Relaxed structures: Lu4CoSn8

Biaxial strain was applied to Lu4CoSn8 in the (001) plane. Positive strain is tensile. Indices refer to the conventional cell of the ordered crystal (Pmm2). The atoms and the rest of the lattice relaxed, so that the only stress is the imposed one.

Lu4CoSn8 (Pmm2), relaxed in r2SCAN (VASP):
{"group": "Pmm2", "cell": {"a": 4.34, "b": 4.354, "c": 16.443}, "sites": [["Co", "1a", 0, 0, 0.3093], ["Lu", "1a", 0, 0, 0.0979], ["Lu", "1b", 0, 0.5, 0.6056], ["Lu", "1c", 0.5, 0, 0.9008], ["Lu", "1d", 0.5, 0.5, 0.3947], ["Sn", "1a", 0, 0, 0.4562], ["Sn", "1a", 0, 0, 0.7516], ["Sn", "1b", 0, 0.5, 0.2378], ["Sn", "1b", 0, 0.5, 0.9351], ["Sn", "1c", 0.5, 0, 0.2377], ["Sn", "1c", 0.5, 0, 0.5752], ["Sn", "1d", 0.5, 0.5, 0.06], ["Sn", "1d", 0.5, 0.5, 0.7551]]}

Lu4CoSn8 (Pmm2), relaxed in PBEsol (VASP):
{"group": "Pmm2", "cell": {"a": 4.313, "b": 4.327, "c": 16.122}, "sites": [["Co", "1a", 0, 0, 0.3086], ["Lu", "1a", 0, 0, 0.0954], ["Lu", "1b", 0, 0.5, 0.6051], ["Lu", "1c", 0.5, 0, 0.9023], ["Lu", "1d", 0.5, 0.5, 0.395], ["Sn", "1a", 0, 0, 0.4576], ["Sn", "1a", 0, 0, 0.7526], ["Sn", "1b", 0, 0.5, 0.236], ["Sn", "1b", 0, 0.5, 0.9325], ["Sn", "1c", 0.5, 0, 0.2355], ["Sn", "1c", 0.5, 0, 0.5796], ["Sn", "1d", 0.5, 0.5, 0.0612], ["Sn", "1d", 0.5, 0.5, 0.7555]]}

Lu4CoSn8 (Pmm2), -0.5% biaxial strain in the (001) plane, relaxed in r2SCAN (VASP):
{"group": "Pmm2", "cell": {"a": 4.318, "b": 4.332, "c": 16.538}, "sites": [["Co", "1a", 0, 0, 0.31], ["Lu", "1a", 0, 0, 0.0983], ["Lu", "1b", 0, 0.5, 0.6061], ["Lu", "1c", 0.5, 0, 0.9007], ["Lu", "1d", 0.5, 0.5, 0.3935], ["Sn", "1a", 0, 0, 0.4562], ["Sn", "1a", 0, 0, 0.7519], ["Sn", "1b", 0, 0.5, 0.2375], ["Sn", "1b", 0, 0.5, 0.9356], ["Sn", "1c", 0.5, 0, 0.2375], ["Sn", "1c", 0.5, 0, 0.5747], ["Sn", "1d", 0.5, 0.5, 0.0597], ["Sn", "1d", 0.5, 0.5, 0.7553]]}

Lu4CoSn8 (Pmm2), -0.5% biaxial strain in the (001) plane, relaxed in PBEsol (VASP):
{"group": "Pmm2", "cell": {"a": 4.292, "b": 4.306, "c": 16.199}, "sites": [["Co", "1a", 0, 0, 0.3094], ["Lu", "1a", 0, 0, 0.0956], ["Lu", "1b", 0, 0.5, 0.6055], ["Lu", "1c", 0.5, 0, 0.902], ["Lu", "1d", 0.5, 0.5, 0.3944], ["Sn", "1a", 0, 0, 0.4578], ["Sn", "1a", 0, 0, 0.7527], ["Sn", "1b", 0, 0.5, 0.2359], ["Sn", "1b", 0, 0.5, 0.9327], ["Sn", "1c", 0.5, 0, 0.2353], ["Sn", "1c", 0.5, 0, 0.5793], ["Sn", "1d", 0.5, 0.5, 0.0608], ["Sn", "1d", 0.5, 0.5, 0.7554]]}

Lu4CoSn8 (Pmm2), +0.5% biaxial strain in the (001) plane, relaxed in r2SCAN (VASP):
{"group": "Pmm2", "cell": {"a": 4.361, "b": 4.376, "c": 16.361}, "sites": [["Co", "1a", 0, 0, 0.3085], ["Lu", "1a", 0, 0, 0.0976], ["Lu", "1b", 0, 0.5, 0.6053], ["Lu", "1c", 0.5, 0, 0.9014], ["Lu", "1d", 0.5, 0.5, 0.395], ["Sn", "1a", 0, 0, 0.4561], ["Sn", "1a", 0, 0, 0.7516], ["Sn", "1b", 0, 0.5, 0.2378], ["Sn", "1b", 0, 0.5, 0.9349], ["Sn", "1c", 0.5, 0, 0.2377], ["Sn", "1c", 0.5, 0, 0.5755], ["Sn", "1d", 0.5, 0.5, 0.0604], ["Sn", "1d", 0.5, 0.5, 0.7553]]}

Lu4CoSn8 (Pmm2), +0.5% biaxial strain in the (001) plane, relaxed in PBEsol (VASP):
{"group": "Pmm2", "cell": {"a": 4.335, "b": 4.349, "c": 16.046}, "sites": [["Co", "1a", 0, 0, 0.3079], ["Lu", "1a", 0, 0, 0.0952], ["Lu", "1b", 0, 0.5, 0.6048], ["Lu", "1c", 0.5, 0, 0.9026], ["Lu", "1d", 0.5, 0.5, 0.3955], ["Sn", "1a", 0, 0, 0.4575], ["Sn", "1a", 0, 0, 0.7524], ["Sn", "1b", 0, 0.5, 0.2361], ["Sn", "1b", 0, 0.5, 0.9323], ["Sn", "1c", 0.5, 0, 0.2357], ["Sn", "1c", 0.5, 0, 0.5798], ["Sn", "1d", 0.5, 0.5, 0.0616], ["Sn", "1d", 0.5, 0.5, 0.7555]]}

Lu4CoSn8 (Pmm2), +1% biaxial strain in the (001) plane, relaxed in r2SCAN (VASP):
{"group": "Pmm2", "cell": {"a": 4.383, "b": 4.397, "c": 16.282}, "sites": [["Co", "1a", 0, 0, 0.3076], ["Lu", "1a", 0, 0, 0.0974], ["Lu", "1b", 0, 0.5, 0.6051], ["Lu", "1c", 0.5, 0, 0.9019], ["Lu", "1d", 0.5, 0.5, 0.3954], ["Sn", "1a", 0, 0, 0.4559], ["Sn", "1a", 0, 0, 0.7515], ["Sn", "1b", 0, 0.5, 0.2378], ["Sn", "1b", 0, 0.5, 0.9347], ["Sn", "1c", 0.5, 0, 0.2378], ["Sn", "1c", 0.5, 0, 0.5757], ["Sn", "1d", 0.5, 0.5, 0.0609], ["Sn", "1d", 0.5, 0.5, 0.7554]]}

Lu4CoSn8 (Pmm2), +1% biaxial strain in the (001) plane, relaxed in PBEsol (VASP):
{"group": "Pmm2", "cell": {"a": 4.356, "b": 4.37, "c": 15.969}, "sites": [["Co", "1a", 0, 0, 0.307], ["Lu", "1a", 0, 0, 0.095], ["Lu", "1b", 0, 0.5, 0.6044], ["Lu", "1c", 0.5, 0, 0.903], ["Lu", "1d", 0.5, 0.5, 0.3961], ["Sn", "1a", 0, 0, 0.4574], ["Sn", "1a", 0, 0, 0.7523], ["Sn", "1b", 0, 0.5, 0.2362], ["Sn", "1b", 0, 0.5, 0.9321], ["Sn", "1c", 0.5, 0, 0.2358], ["Sn", "1c", 0.5, 0, 0.5801], ["Sn", "1d", 0.5, 0.5, 0.0621], ["Sn", "1d", 0.5, 0.5, 0.7556]]}

Lu4CoSn8 (Pmm2), +1% biaxial strain in the (001) plane, other dimensions held, relaxed in r2SCAN (VASP):
{"group": "Pmm2", "cell": {"a": 4.383, "b": 4.397, "c": 16.442}, "sites": [["Co", "1a", 0, 0, 0.3084], ["Lu", "1a", 0, 0, 0.0988], ["Lu", "1b", 0, 0.5, 0.6047], ["Lu", "1c", 0.5, 0, 0.9007], ["Lu", "1d", 0.5, 0.5, 0.3954], ["Sn", "1a", 0, 0, 0.4557], ["Sn", "1a", 0, 0, 0.7509], ["Sn", "1b", 0, 0.5, 0.2385], ["Sn", "1b", 0, 0.5, 0.9354], ["Sn", "1c", 0.5, 0, 0.2386], ["Sn", "1c", 0.5, 0, 0.5748], ["Sn", "1d", 0.5, 0.5, 0.0604], ["Sn", "1d", 0.5, 0.5, 0.7548]]}

Lu4CoSn8 (Pmm2), +1% biaxial strain in the (001) plane, other dimensions held, relaxed in PBEsol (VASP):
{"group": "Pmm2", "cell": {"a": 4.356, "b": 4.37, "c": 16.122}, "sites": [["Co", "1a", 0, 0, 0.3077], ["Lu", "1a", 0, 0, 0.0958], ["Lu", "1b", 0, 0.5, 0.6046], ["Lu", "1c", 0.5, 0, 0.9025], ["Lu", "1d", 0.5, 0.5, 0.3955], ["Sn", "1a", 0, 0, 0.4571], ["Sn", "1a", 0, 0, 0.7522], ["Sn", "1b", 0, 0.5, 0.2365], ["Sn", "1b", 0, 0.5, 0.9325], ["Sn", "1c", 0.5, 0, 0.2362], ["Sn", "1c", 0.5, 0, 0.5794], ["Sn", "1d", 0.5, 0.5, 0.0616], ["Sn", "1d", 0.5, 0.5, 0.7554]]}
